Relaxed structures: TaO2

Films of TaO2 with (010) faces were cut to different thicknesses. Each has the bulk's composition, and bare surfaces. The in-plane lattice was held at the bulk's, and all atoms relaxed.

TaO2 (P21/c), relaxed in r2SCAN+D3(BJ)-ATM:
{"group": "P2_1/c", "cell": {"a": 5.678, "b": 4.843, "c": 5.681, "beta": 116.89}, "sites": [["O", "4e", 0.1264, 0.7297, 0.4052], ["O", "4e", 0.4055, 0.1979, 0.6081], ["Ta", "4e", 0.2313, 0.0213, 0.2191]]}

The (010) surface of TaO2 (P21/c), 4.8 Å film, relaxed in HSE06:
12
Lattice="5.7004 -0.049 0 -2.5681 5.0714 0 0 0 17.6183" pbc="T T F"
O 2.557 0.324 6.455
O 3.533 2.94 6.852
Ta -0.808 4.105 7.587
Ta 3.449 1.267 7.969
O -0.366 2.151 8.239
O 1.032 4.28 8.326
O -1.818 4.305 9.292
O 2.484 2.127 9.379
Ta 0.599 1.291 9.649
Ta 2.042 4.08 10.031
O 0.683 2.965 10.767
O 5.407 0.3 11.164

The (010) surface of TaO2 (P21/c), 4.8 Å film, relaxed in PBEsol:
12
Lattice="5.6367 0.0018 0 -2.4942 5.0802 0 0 0 17.6183" pbc="T T F"
O 2.504 0.357 6.45
O 3.517 2.983 6.832
Ta -0.762 4.112 7.579
Ta 3.421 1.305 7.943
O -0.336 2.163 8.248
O 1.084 4.325 8.322
O -1.735 4.324 9.296
O 2.482 2.164 9.37
Ta 0.603 1.304 9.675
Ta 2.056 4.113 10.04
O 0.698 2.983 10.786
O 5.322 0.358 11.169

The (010) surface of TaO2 (P21/c), 4.8 Å film, relaxed in r2SCAN:
12
Lattice="5.6888 -0.0333 0 -2.5488 5.0862 0 0 0 17.6183" pbc="T T F"
O 2.535 0.338 6.444
O 3.524 2.969 6.852
Ta -0.787 4.114 7.585
Ta 3.439 1.284 7.95
O -0.355 2.15 8.237
O 1.065 4.304 8.316
O -1.78 4.32 9.302
O 2.489 2.133 9.381
Ta 0.594 1.3 9.668
Ta 2.058 4.097 10.033
O 0.679 2.986 10.766
O 5.379 0.321 11.174

The (010) surface of TaO2 (P21/c), 4.8 Å film, relaxed in r2SCAN+D3(BJ)-ATM:
12
Lattice="5.6799 -0.0281 0 -2.5403 5.0763 0 0 0 17.6183" pbc="T T F"
O 2.528 0.343 6.445
O 3.515 2.972 6.857
Ta -0.782 4.108 7.586
Ta 3.436 1.284 7.951
O -0.349 2.143 8.232
O 1.071 4.295 8.311
O -1.769 4.309 9.307
O 2.491 2.129 9.387
Ta 0.596 1.298 9.667
Ta 2.058 4.094 10.033
O 0.675 2.986 10.762
O 5.368 0.328 11.174

The (010) surface of TaO2 (P21/c), 7.2 Å film, relaxed in HSE06:
18
Lattice="5.7004 -0.049 0 -2.5681 5.0714 0 0 0 20.0298" pbc="T T F"
O 2.677 0.238 6.569
O 4.109 2.525 6.565
Ta -0.449 3.759 7.456
Ta 3.843 1.101 7.996
O -0.034 1.971 8.342
O 1.343 4.177 8.339
O -1.594 4.466 8.742
O 2.613 1.86 9.159
Ta 0.673 1.079 10.016
Ta 2.459 3.944 10.013
O 0.519 3.163 10.871
O 4.727 0.556 11.288
O 1.79 0.846 11.691
O 3.167 3.051 11.688
Ta -0.711 3.922 12.034
Ta 3.582 1.264 12.573
O -0.977 2.497 13.465
O 0.455 4.784 13.461

The (010) surface of TaO2 (P21/c), 7.2 Å film, relaxed in PBEsol:
18
Lattice="5.6367 0.0018 0 -2.4942 5.0802 0 0 0 20.0298" pbc="T T F"
O 2.615 0.29 6.566
O 4.033 2.595 6.571
Ta -0.418 3.782 7.444
Ta 3.785 1.157 7.976
O -0.023 1.968 8.326
O 1.375 4.235 8.331
O -1.494 4.457 8.812
O 2.578 1.918 9.171
Ta 0.679 1.096 10.013
Ta 2.464 3.986 10.017
O 0.564 3.164 10.859
O 4.636 0.625 11.218
O 1.767 0.847 11.698
O 3.166 3.114 11.703
Ta -0.642 3.925 12.054
Ta 3.56 1.299 12.586
O -0.89 2.487 13.458
O 0.527 4.792 13.464

The (010) surface of TaO2 (P21/c), 7.2 Å film, relaxed in r2SCAN:
18
Lattice="5.6888 -0.0333 0 -2.5488 5.0862 0 0 0 20.0298" pbc="T T F"
O 2.647 0.263 6.565
O 4.077 2.563 6.565
Ta -0.437 3.773 7.446
Ta 3.826 1.125 7.98
O -0.028 1.964 8.325
O 1.366 4.209 8.325
O -1.545 4.463 8.776
O 2.611 1.88 9.167
Ta 0.674 1.085 10.015
Ta 2.466 3.968 10.015
O 0.529 3.173 10.863
O 4.685 0.59 11.253
O 1.774 0.844 11.705
O 3.168 3.089 11.705
Ta -0.686 3.928 12.05
Ta 3.577 1.279 12.584
O -0.937 2.49 13.465
O 0.493 4.79 13.465

The (010) surface of TaO2 (P21/c), 7.2 Å film, relaxed in r2SCAN+D3(BJ)-ATM:
18
Lattice="5.6799 -0.0281 0 -2.5403 5.0763 0 0 0 20.0298" pbc="T T F"
O 2.638 0.269 6.569
O 4.067 2.566 6.568
Ta -0.431 3.767 7.446
Ta 3.822 1.126 7.982
O -0.022 1.957 8.321
O 1.374 4.2 8.32
O -1.534 4.451 8.782
O 2.61 1.877 9.174
Ta 0.674 1.084 10.015
Ta 2.465 3.964 10.015
O 0.53 3.171 10.856
O 4.673 0.597 11.247
O 1.766 0.848 11.71
O 3.161 3.091 11.709
Ta -0.682 3.923 12.048
Ta 3.571 1.281 12.583
O -0.928 2.482 13.462
O 0.502 4.779 13.461

The (010) surface of TaO2 (P21/c), 9.6 Å film, relaxed in HSE06:
24
Lattice="5.7004 -0.049 0 -2.5681 5.0714 0 0 0 22.4414" pbc="T T F"
O 2.552 0.304 6.505
O 3.883 2.698 6.554
Ta -0.668 3.907 7.465
Ta 3.682 1.198 7.94
O -0.239 2.119 8.275
O 1.022 4.31 8.476
O -1.808 4.593 8.779
O 2.445 2.009 9.025
Ta 0.461 1.246 9.957
Ta 2.292 4.005 10.029
O 0.548 3.157 10.98
O 1.774 0.614 11.229
O 4.624 0.589 11.212
O 3.398 3.132 11.461
Ta -0.558 4.029 12.412
Ta 3.311 1.222 12.485
O -0.405 2.034 13.416
O 1.042 4.568 13.662
O -1.828 4.335 13.965
O 2.612 2.094 14.167
Ta 0.831 1.222 14.501
Ta 2.182 3.882 14.976
O 5.402 0.279 15.937
O 1.033 2.723 15.887

The (010) surface of TaO2 (P21/c), 9.6 Å film, relaxed in PBEsol:
24
Lattice="5.6367 0.0018 0 -2.4942 5.0802 0 0 0 22.4414" pbc="T T F"
O 2.497 0.344 6.497
O 3.794 2.789 6.591
Ta -0.605 3.917 7.47
Ta 3.636 1.242 7.903
O -0.182 2.068 8.2
O 1.09 4.342 8.464
O -1.705 4.569 8.843
O 2.445 2.044 9.062
Ta 0.491 1.263 9.939
Ta 2.317 4.039 10.045
O 0.531 3.188 10.914
O 4.546 0.686 11.134
O 1.727 0.686 11.308
O 3.35 3.188 11.528
Ta -0.501 4.038 12.396
Ta 3.31 1.264 12.502
O -0.373 2.043 13.379
O 1.114 4.57 13.598
O -1.728 4.342 13.977
O 2.636 2.069 14.241
Ta 0.817 1.241 14.538
Ta 2.214 3.918 14.971
O 5.315 0.345 15.944
O 0.976 2.788 15.85

The (010) surface of TaO2 (P21/c), 9.6 Å film, relaxed in r2SCAN:
24
Lattice="5.6888 -0.0333 0 -2.5488 5.0862 0 0 0 22.4414" pbc="T T F"
O 2.522 0.324 6.496
O 3.845 2.745 6.562
Ta -0.645 3.915 7.459
Ta 3.67 1.216 7.914
O -0.213 2.094 8.229
O 1.063 4.329 8.452
O -1.758 4.586 8.81
O 2.456 2.018 9.04
Ta 0.471 1.254 9.946
Ta 2.307 4.025 10.031
O 0.533 3.182 10.946
O 4.589 0.631 11.17
O 1.745 0.647 11.271
O 3.377 3.166 11.495
Ta -0.537 4.041 12.41
Ta 3.316 1.237 12.496
O -0.388 2.035 13.401
O 1.086 4.569 13.631
O -1.781 4.345 13.989
O 2.631 2.077 14.212
Ta 0.825 1.233 14.527
Ta 2.2 3.899 14.982
O 5.366 0.307 15.946
O 1 2.762 15.88

The (010) surface of TaO2 (P21/c), 9.6 Å film, relaxed in r2SCAN+D3(BJ)-ATM:
24
Lattice="5.6799 -0.0281 0 -2.5403 5.0763 0 0 0 22.4414" pbc="T T F"
O 2.519 0.327 6.498
O 3.831 2.751 6.569
Ta -0.639 3.909 7.461
Ta 3.664 1.217 7.917
O -0.205 2.084 8.22
O 1.063 4.321 8.459
O -1.749 4.574 8.815
O 2.454 2.018 9.045
Ta 0.472 1.254 9.945
Ta 2.308 4.022 10.034
O 0.534 3.176 10.944
O 4.586 0.636 11.175
O 1.746 0.65 11.267
O 3.374 3.162 11.497
Ta -0.532 4.036 12.407
Ta 3.312 1.24 12.496
O -0.386 2.033 13.396
O 1.091 4.56 13.626
O -1.777 4.335 13.983
O 2.635 2.07 14.221
Ta 0.824 1.231 14.524
Ta 2.201 3.895 14.98
O 5.359 0.313 15.943
O 0.991 2.765 15.872
